Relaxed structures: CoC4N2H8O4

Sheets with different numbers of (010) layers were taken from layered CoC4N2H8O4, stacked as in the bulk. Each sheet stands free in vacuum, and its atoms and in-plane lattice relaxed.

CoC4N2H8O4 (C2/m), spin-polarized, relaxed in HSE06+D3 (VASP):
{"group": "C2/m", "cell": {"a": 7.619, "b": 8.231, "c": 5.515, "beta": 108.62}, "sites": [["C", "4h", 0, 0.0939, 0.5], ["C", "4i", 0.1047, 0.5, 0.0583], ["Co", "2a", 0, 0, 0], ["H", "8j", 0.1472, 0.3926, 0.1782], ["H", "8j", 0.1579, 0.4006, 0.7525], ["N", "4i", 0.2004, 0.5, 0.866], ["O", "8j", 0.0029, 0.1631, 0.2989]]}

CoC4N2H8O4 (C2/m), spin-polarized, relaxed in rVV10 (our DFT code):
{"group": "C2/m", "cell": {"a": 7.616, "b": 8.197, "c": 5.566, "beta": 108.46}, "sites": [["C", "4h", 0, 0.0952, 0.5], ["C", "4i", 0.1055, 0.5, 0.0567], ["Co", "2a", 0, 0, 0], ["H", "8j", 0.1494, 0.3913, 0.1752], ["H", "8j", 0.156, 0.3989, 0.7481], ["N", "4i", 0.2005, 0.5, 0.8607], ["O", "8j", 0.0023, 0.1662, 0.2984]]}

CoC4N2H8O4 (C2/m), spin-polarized, relaxed in r2SCAN+rVV10 (our DFT code):
{"group": "C2/m", "cell": {"a": 7.556, "b": 8.204, "c": 5.471, "beta": 108.91}, "sites": [["C", "4h", 0, 0.0946, 0.5], ["C", "4i", 0.1061, 0.5, 0.0574], ["Co", "2a", 0, 0, 0], ["H", "8j", 0.1505, 0.3919, 0.1777], ["H", "8j", 0.155, 0.3999, 0.7453], ["N", "4i", 0.2, 0.5, 0.8593], ["O", "8j", 0.0041, 0.1644, 0.2976]]}

A sheet of CoC4N2H8O4 (C2/m), 1 layer, spin-polarized, relaxed in rVV10 (our DFT code):
19
Lattice="7.7382 0.2842 0 -1.5946 5.2639 0 0 0 15.7254" pbc="T T F"
O -0.457 1.551 6.508
O 6.601 3.997 6.508
H 4.67 1.114 6.975
H 2.089 1.369 7.036
H 4.055 4.179 7.036
H 1.473 4.434 6.975
C -0.797 2.632 7.081
Co 0 0 7.863
C 4.56 0.476 7.863
N 2.05 0.766 7.863
N 4.094 4.782 7.863
C 1.584 5.073 7.863
C -0.797 2.632 8.645
H 2.089 1.369 8.689
H 4.055 4.179 8.689
H 4.67 1.114 8.75
H 1.473 4.434 8.75
O -0.457 1.551 9.217
O 6.601 3.997 9.217

A sheet of CoC4N2H8O4 (C2/m), 1 layer, spin-polarized, relaxed in r2SCAN+D3(BJ) (our DFT code):
19
Lattice="7.6765 0.2817 0 -1.5811 5.1931 0 0 0 15.7254" pbc="T T F"
O -0.446 1.528 6.522
O 6.542 3.946 6.522
H 4.627 1.113 6.98
H 2.071 1.349 7.043
H 4.025 4.126 7.043
H 1.468 4.362 6.98
C -0.791 2.597 7.084
Co 0 0 7.863
C 4.522 0.477 7.863
N 2.032 0.75 7.863
N 4.063 4.725 7.863
C 1.573 4.998 7.863
C -0.791 2.597 8.641
H 4.627 1.113 8.745
H 2.071 1.349 8.682
H 4.025 4.126 8.682
H 1.468 4.362 8.745
O -0.446 1.528 9.204
O 6.542 3.946 9.204

A sheet of CoC4N2H8O4 (C2/m), 1 layer, spin-polarized, relaxed in r2SCAN+rVV10 (our DFT code):
19
Lattice="7.6653 0.2662 0 -1.5888 5.1818 0 0 0 15.7254" pbc="T T F"
O -0.447 1.524 6.522
O 6.524 3.924 6.522
H 4.625 1.102 6.98
H 2.069 1.348 7.043
H 4.007 4.1 7.043
H 1.451 4.346 6.98
C -0.794 2.591 7.085
Co 0 0 7.863
C 4.518 0.466 7.863
N 2.029 0.749 7.863
N 4.048 4.699 7.863
C 1.559 4.982 7.863
C -0.794 2.591 8.64
H 4.625 1.102 8.746
H 2.069 1.348 8.683
H 4.007 4.1 8.683
H 1.451 4.346 8.746
O -0.447 1.524 9.203
O 6.524 3.924 9.203

A sheet of CoC4N2H8O4 (C2/m), 2 layers, spin-polarized, relaxed in rVV10 (our DFT code):
38
Lattice="7.661 0.1298 0 -1.6854 5.2761 0 0 0 19.8241" pbc="T T F"
O -0.469 1.571 6.606
O 6.444 3.835 6.606
H 4.705 0.942 6.779
H 1.271 4.464 6.779
H 2.032 1.386 7.059
H 3.944 4.02 7.059
C -0.843 2.638 7.178
C 4.53 0.38 7.705
C 1.446 5.026 7.705
Co 0 0 7.923
N 2.04 0.746 7.859
N 3.936 4.66 7.859
H 4.599 1.077 8.55
H 1.377 4.329 8.55
H 2.243 1.304 8.7
C -0.843 2.638 8.741
H 3.733 4.101 8.7
O 7.159 1.691 9.325
O -1.184 3.715 9.325
O 3.329 1.626 10.499
O 2.647 3.78 10.499
H 6.073 1.369 11.124
C 2.988 2.703 11.083
H -0.098 4.037 11.124
H 0.768 1.012 11.274
H 5.207 4.394 11.274
Co 3.831 0.065 11.901
N 5.87 0.81 11.966
N 0.105 4.595 11.966
C 0.699 0.315 12.119
C 5.277 5.091 12.119
C 2.988 2.703 12.646
H 5.863 1.451 12.765
H 0.113 3.955 12.765
H 0.875 0.877 13.046
H 5.101 4.528 13.046
O 3.362 1.636 13.218
O 2.614 3.77 13.218

A sheet of CoC4N2H8O4 (C2/m), 2 layers, spin-polarized, relaxed in r2SCAN+D3(BJ) (our DFT code):
38
Lattice="7.6029 0.1252 0 -1.6745 5.1998 0 0 0 19.8241" pbc="T T F"
O -0.46 1.545 6.605
O 6.388 3.78 6.605
H 4.661 0.946 6.802
H 1.268 4.379 6.802
H 2.024 1.364 7.061
H 3.904 3.961 7.061
C -0.837 2.6 7.166
C 4.495 0.378 7.72
C 1.434 4.947 7.72
Co 0 0 7.912
N 2.024 0.733 7.857
N 3.905 4.592 7.857
H 4.563 1.064 8.564
H 1.366 4.261 8.564
H 2.216 1.292 8.689
C -0.837 2.6 8.721
H 3.713 4.033 8.689
O -0.488 1.537 9.296
O 6.416 3.788 9.296
O 3.313 1.6 10.528
O 2.615 3.725 10.528
H 6.017 1.354 11.135
C 2.964 2.663 11.103
H -0.089 3.971 11.135
H 0.761 1.002 11.26
H 5.167 4.323 11.26
Co 3.801 0.063 11.912
N 5.825 0.795 11.967
N 0.103 4.53 11.967
C 0.693 0.316 12.104
C 5.235 5.009 12.104
C 2.964 2.663 12.658
H 5.826 1.426 12.763
H 0.103 3.899 12.763
H 0.859 0.883 13.022
H 5.069 4.442 13.022
O 3.342 1.608 13.22
O 2.587 3.717 13.22

A sheet of CoC4N2H8O4 (C2/m), 2 layers, spin-polarized, relaxed in r2SCAN+rVV10 (our DFT code):
38
Lattice="7.5957 0.1037 0 -1.6872 5.1833 0 0 0 19.8241" pbc="T T F"
O -0.457 1.54 6.609
O 6.366 3.747 6.609
H 4.659 0.934 6.809
H 1.249 4.353 6.809
H 2.024 1.358 7.059
H 3.884 3.929 7.059
C -0.844 2.592 7.17
C 4.492 0.365 7.726
C 1.416 4.922 7.726
Co 0 0 7.918
N 2.022 0.73 7.859
N 3.886 4.557 7.859
H 4.565 1.049 8.573
H 1.344 4.238 8.573
H 2.217 1.293 8.69
C -0.844 2.592 8.725
H 3.692 3.994 8.69
O -0.486 1.531 9.3
O 6.395 3.756 9.3
O 3.311 1.583 10.524
O 2.597 3.704 10.524
H 6.015 1.344 11.135
C 2.954 2.644 11.099
H -0.106 3.943 11.135
H 0.767 0.997 11.251
H 5.142 4.29 11.251
Co 3.798 0.052 11.906
N 5.82 0.782 11.965
N 0.088 4.505 11.965
C 0.695 0.313 12.098
C 5.214 4.974 12.098
C 2.954 2.644 12.654
H 5.822 1.41 12.765
H 0.086 3.877 12.765
H 0.861 0.882 13.016
H 5.047 4.405 13.016
O 3.341 1.592 13.215
O 2.568 3.695 13.215
